Relaxed structures: FeNiTi2O6

In FeNiTi2O6, a fraction x of the Ti atoms was replaced by Hf. Every composition used one cell of 10 atoms with 2 of these sites, and the atoms and the lattice relaxed.

FeNiTi2O6 (R3), spin-polarized, relaxed in PBEsol (VASP):
{"group": "R3", "cell": {"a": 5.023, "c": 13.715}, "sites": [["Fe", "3a", 0, 0, 0.6479], ["Ni", "3a", 0, 0, 0.3497], ["O", "9b", 0.0135, 0.3162, 0.7532], ["O", "9b", 0.03, 0.6791, 0.9147], ["Ti", "3a", 0, 0, 0.1467], ["Ti", "3a", 0, 0, 0.8521]]}
